Relaxed structures: MgLaNi2Si2

In MgLaNi2Si2, one Ni atom in 8 was replaced by Fe, Co or Zn. All runs used one cell of 24 atoms, in which the atoms and the lattice relaxed.

MgLaNi2Si2 (C2/m), relaxed in r2SCAN:
{"group": "C2/m", "cell": {"a": 7.092, "b": 4.096, "c": 7.006, "beta": 90.02}, "sites": [["La", "2a", 0, 0, 0], ["Mg", "2c", 0, 0, 0.5], ["Ni", "4i", 0.1666, 0.5, 0.6378], ["Si", "4i", 0.1666, 0.5, 0.2965]]}

MgLaNi2Si2 (C2/m), relaxed in PBEsol:
{"group": "C2/m", "cell": {"a": 7.063, "b": 4.079, "c": 6.904, "beta": 90.03}, "sites": [["La", "2a", 0, 0, 0], ["Mg", "2c", 0, 0, 0.5], ["Ni", "4i", 0.1666, 0.5, 0.6443], ["Si", "4i", 0.1666, 0.5, 0.2945]]}

Fe substituting for Ni in MgLaNi2Si2 (C2/m), 1 in 8, spin-polarized, relaxed in r2SCAN:
24
Lattice="-4.1052 0.0025 -7.0066 4.1052 0.0025 -7.0066 -4.1052 -7.1082 0.0026" pbc="T T T"
Fe -4.105 -4.736 -11.46
Ni -2.05 -1.179 -11.504
Mg -2.03 -3.536 -10.496
Mg 0 -0.023 -10.497
Ni -2.06 -5.917 -9.536
Ni 0 -2.365 -9.518
Si -4.105 -4.739 -9.083
Si 0 -4.745 -9.086
Si -2.059 -1.175 -9.087
Si 2.059 -1.175 -9.087
La -2.053 -3.545 -7.014
La 0 -0.004 -6.998
Si -6.169 -5.916 -4.923
Si -2.042 -5.916 -4.923
Si -4.105 -2.368 -4.921
Si 0 -2.381 -4.921
Ni -4.105 -4.737 -4.496
Ni -2.056 -1.182 -4.498
Mg -2.075 -3.539 -3.489
Mg 0 -0.001 -3.503
Ni -2.046 -5.919 -2.53
Ni 0 -2.379 -2.521
La -2.052 -3.547 -0.007
La 0 -0.004 -0.021

Fe substituting for Ni in MgLaNi2Si2 (C2/m), 1 in 8, spin-polarized, relaxed in PBEsol:
24
Lattice="-4.076 0.0003 -6.9069 4.076 0.0003 -6.9069 -4.076 -7.0607 0.0003" pbc="T T T"
Ni -2.041 -1.171 -11.376
Fe -4.076 -4.708 -11.203
Mg -2.004 -3.509 -10.355
Mg 0 -0.039 -10.354
Ni -2.055 -5.875 -9.412
Ni 0 -2.352 -9.338
Si -4.076 -4.71 -8.914
Si 0 -4.715 -8.941
Si -2.043 -1.171 -8.942
Si 2.043 -1.171 -8.942
La -2.029 -3.52 -6.908
La 2.029 -3.52 -6.908
La 0 -0.015 -6.878
Si -6.174 -5.851 -4.879
Si -1.978 -5.851 -4.879
Si -4.076 -2.352 -4.878
Si 0 -2.419 -4.871
Ni -4.076 -4.714 -4.463
Ni -2.035 -1.172 -4.469
Mg 0 -0.001 -3.47
Mg -2.072 -3.51 -3.448
Ni -2.021 -5.875 -2.505
Ni 0 -2.373 -2.498
La 0 -0.005 -0.025

Co substituting for Ni in MgLaNi2Si2 (C2/m), 1 in 8, relaxed in r2SCAN:
24
Lattice="-4.0926 0.0003 -7.0022 4.0926 0.0003 -7.0022 -4.0926 -7.0878 0.0003" pbc="T T T"
Ni -2.049 -1.178 -11.472
Co -4.093 -4.725 -11.358
Mg -2.027 -3.532 -10.502
Mg 0 -0.023 -10.503
Ni -2.056 -5.902 -9.574
Ni 0 -2.362 -9.527
Si -4.093 -4.727 -9.069
Si 0 -4.728 -9.077
Si -2.047 -1.178 -9.078
Si 2.047 -1.178 -9.078
La -2.04 -3.537 -7.002
La 2.04 -3.537 -7.002
La 0 -0.009 -6.982
Si -6.183 -5.882 -4.931
Si -2.002 -5.882 -4.931
Si -4.093 -2.362 -4.931
Si 0 -2.412 -4.925
Ni -4.093 -4.729 -4.468
Ni -2.043 -1.178 -4.47
Mg -2.066 -3.532 -3.5
Mg 0 0 -3.513
Ni -2.037 -5.902 -2.572
Ni 0 -2.373 -2.567
La 0 -0.003 -0.013

Co substituting for Ni in MgLaNi2Si2 (C2/m), 1 in 8, relaxed in PBEsol:
24
Lattice="-4.0749 0.0001 -6.9041 4.0749 0.0001 -6.9041 -4.0749 -7.0579 0.0001" pbc="T T T"
Ni -2.041 -1.172 -11.358
Co -4.075 -4.706 -11.222
Mg -2.016 -3.515 -10.354
Mg 0 -0.026 -10.355
Ni -2.048 -5.877 -9.404
Ni 0 -2.352 -9.345
Si -4.075 -4.707 -8.922
Si 0 -4.71 -8.936
Si -2.04 -1.173 -8.938
Si 2.04 -1.173 -8.938
La -2.03 -3.522 -6.904
La 2.03 -3.522 -6.904
La 0 -0.01 -6.885
Si -6.156 -5.858 -4.878
Si -1.994 -5.858 -4.878
Si -4.075 -2.352 -4.877
Si 0 -2.401 -4.87
Ni -2.034 -1.172 -4.454
Ni -4.075 -4.71 -4.448
Mg -2.059 -3.515 -3.45
Mg 0 -0.001 -3.467
Ni -2.027 -5.877 -2.5
Ni 0 -2.364 -2.493
La 0 -0.003 -0.015

Zn substituting for Ni in MgLaNi2Si2 (C2/m), 1 in 8, relaxed in r2SCAN:
24
Lattice="-4.1082 0.002 -7.0442 4.1082 0.002 -7.0442 -4.1082 -7.1138 0.0021" pbc="T T T"
Ni -2.049 -1.182 -11.558
Mg -4.108 -7.071 -10.558
Mg -2.094 -3.569 -10.549
Ni 0 -2.379 -9.551
Ni -2.036 -5.928 -9.52
Si -4.108 -4.746 -9.086
Si 0 -4.736 -9.088
Si -2.047 -1.184 -9.14
Si 2.047 -1.184 -9.14
La -4.108 -7.105 -7.075
La -6.118 -3.537 -7.054
La -2.098 -3.537 -7.054
La -4.108 -0.042 -7.05
Zn 0 -4.74 -4.978
Si 0 -2.27 -4.95
Si -6.073 -5.973 -4.947
Si -2.143 -5.973 -4.947
Si -4.108 -2.373 -4.896
Ni -4.108 -4.736 -4.454
Ni -2.059 -1.184 -4.513
Mg -2.014 -3.571 -3.505
Mg 0 -0.006 -3.459
Ni -2.072 -5.93 -2.476
Ni 0 -2.361 -2.442

Zn substituting for Ni in MgLaNi2Si2 (C2/m), 1 in 8, relaxed in PBEsol:
24
Lattice="-4.0892 0.0021 -6.9487 4.0892 0.0021 -6.9487 -4.0892 -7.0812 0.0021" pbc="T T T"
Ni -2.039 -1.177 -11.435
Mg -4.089 -7.034 -10.419
Mg -2.089 -3.556 -10.408
Ni -2.028 -5.899 -9.356
Ni 0 -2.37 -9.39
Si -2.035 -1.179 -9.002
Si 2.035 -1.179 -9.002
Si -4.089 -4.725 -8.943
Si 0 -4.713 -8.941
La -4.089 -7.074 -6.98
La -6.087 -3.516 -6.955
La -2.092 -3.516 -6.955
La -4.089 -0.048 -6.953
Zn 0 -4.718 -4.958
Si -6.044 -5.946 -4.896
Si -2.135 -5.946 -4.896
Si 0 -2.259 -4.901
Si -4.089 -2.362 -4.843
Ni -2.05 -1.179 -4.487
Ni -4.089 -4.713 -4.423
Mg -2.001 -3.558 -3.459
Mg 0 -0.006 -3.41
Ni -2.061 -5.901 -2.407
Ni 0 -2.352 -2.377
